Relaxed structures: TmS

Films of TmS with (001) faces were cut to different thicknesses. Each has the bulk's composition, and bare surfaces. The in-plane lattice was held at the bulk's, and all atoms relaxed.

TmS (Fm-3m), spin-polarized, relaxed in PBEsol (VASP):
{"group": "Fm-3m", "cell": {"a": 5.457}, "sites": [["S", "4b", 0, 0, 0.5], ["Tm", "4a", 0, 0, 0]]}

TmS (Fm-3m), spin-polarized, relaxed in SOGGA (VASP):
{"group": "Fm-3m", "cell": {"a": 5.428}, "sites": [["S", "4b", 0, 0, 0.5], ["Tm", "4a", 0, 0, 0]]}

TmS (Fm-3m), spin-polarized, relaxed in r2SCAN (VASP):
{"group": "Fm-3m", "cell": {"a": 5.54}, "sites": [["S", "4b", 0, 0, 0.5], ["Tm", "4a", 0, 0, 0]]}

The (001) surface of TmS (Fm-3m), 5.5 Å film, spin-polarized, relaxed in PBEsol (VASP):
4
Lattice="3.859 0 0 0 3.859 0 0 0 15.7285" pbc="T T F"
S 0 0 6.402
Tm 1.93 1.93 6.613
Tm 0 0 9.116
S 1.93 1.93 9.326

The (001) surface of TmS (Fm-3m), 5.5 Å film, spin-polarized, relaxed in r2SCAN (VASP):
4
Lattice="3.9176 0 0 0 3.9176 0 0 0 15.7285" pbc="T T F"
S 0 0 6.375
Tm 1.959 1.959 6.617
Tm 0 0 9.111
S 1.959 1.959 9.354
